Relaxed structures: In4TeS3

Biaxial strain was applied to a sheet of In4TeS3 in its plane. Positive strain is tensile. Only the atoms relaxed in the strained cells.

A sheet of In4TeS3, relaxed in PBE (VASP):
8
Lattice="5.9406 -0.117 0 -2.6063 7.6873 0 0 0 16.2357" pbc="T T F"
Te 2.988 1.018 6.182
S 1.722 4.88 6.647
In 3.348 3.324 7.835
In 2.044 7.093 7.864
In 1.281 0.431 8.497
In 0.006 4.298 8.516
S 1.635 2.681 9.686
S 0.312 6.557 9.716

A sheet of In4TeS3, +1% biaxial strain in its plane, relaxed in PBE (VASP):
8
Lattice="6.0002 -0.1183 0 -2.6326 7.7646 0 0 0 16.2357" pbc="T T F"
Te 3.038 1.035 6.205
S 1.757 4.935 6.669
In 3.381 3.36 7.85
In 2.066 7.162 7.879
In 1.291 0.434 8.482
In 0.006 4.341 8.502
S 1.633 2.701 9.662
S 0.298 6.618 9.693

A sheet of In4TeS3, +2% biaxial strain in its plane, relaxed in PBE (VASP):
8
Lattice="6.0596 -0.1194 0 -2.6586 7.8415 0 0 0 16.2357" pbc="T T F"
Te 3.088 1.052 6.228
S 1.791 4.99 6.692
In 3.413 3.396 7.865
In 2.088 7.23 7.893
In 1.302 0.437 8.467
In 0.006 4.384 8.49
S 1.631 2.721 9.639
S 0.285 6.679 9.67

A sheet of In4TeS3, +3% biaxial strain in its plane, relaxed in PBE (VASP):
8
Lattice="6.119 -0.1206 0 -2.6847 7.9184 0 0 0 16.2357" pbc="T T F"
Te 3.136 1.068 6.25
S 1.826 5.044 6.715
In 3.445 3.431 7.879
In 2.11 7.299 7.907
In 1.313 0.44 8.454
In 0.006 4.428 8.477
S 1.63 2.741 9.615
S 0.272 6.74 9.646
